Computed properties of BaSrCuAsO (P-1)

This crystal was built from Ba2CuAsO (P21/m) by replacing 50% of the Ba by Sr in an ordered pattern, then rearranging the Ba and Sr atoms into a pattern of space group P1.

The DFT code relaxed the cell in HSE06, with the DFT code's soft PAW datasets, plane waves to 420 eV, Gaussian smearing of 0.02 eV. A copy was also relaxed with r2SCAN and the machine-learned potential SevenNet-0+D3(BJ).

Computing times, on virtual CPUs of a shared AMD EPYC server
Method | k-points | One run
HSE06 | 4×4×3 | 87 s on 8 CPUs
r2SCAN | 4×4×3 | 2.2 min on 2 CPUs
r2SCAN+D4 | 4×4×3 | 74 s on 2 CPUs
SevenNet-0+D3(BJ) | n/a | under 1 s on 1 CPU
One run is the wall time to compute the 20-atom cell from scratch, at fixed geometry with those k-points, plus any analysis of its bands, orbitals and charges, which differs between methods.

Triclinic, P-1 (No. 2), with a = 7.976 Å, b = 7.987 Å, c = 9.153 Å, α = 67.1°, β = 67.1°, γ = 62.6°
O 2i (0.374, 0.121, 0.161), 2i (0.127, 0.373, 0.835)
Cu 2i (0.488, 0.233, 0.250), 2i (0.014, 0.260, 0.750)
As 2i (0.816, 0.058, 0.297), 2i (0.303, 0.559, 0.301)
Ba 2i (0.472, 0.218, 0.616), 2i (0.748, 0.497, 0.033)
Sr 2i (0.037, 0.289, 0.383), 2i (0.249, 0.005, 0.030)

At 0 K, PBEsol in a DFT program finds no imaginary vibration at the zone centre. In HSE06 another ordering, of space group Pm, lies 4 meV/atom lower.

Property | Method and value
Band gap (eV) | HSE06 gives 1.35, r2SCAN gives 0.81
Formation energy (eV/atom) | HSE06 gives −1.510, r2SCAN gives −1.599, SevenNet-0+D3(BJ) gives −1.434
Volume per atom (Å³) | HSE06 gives 23.04, r2SCAN gives 22.95, SevenNet-0+D3(BJ) gives 22.48
Bulk modulus (GPa) | SevenNet-0+D3(BJ) gives 41
Harmonic-mean electron mass (m_e) | r2SCAN gives 0.748
Harmonic-mean hole mass (m_e) | r2SCAN gives 0.36

In HSE06 the gap is indirect.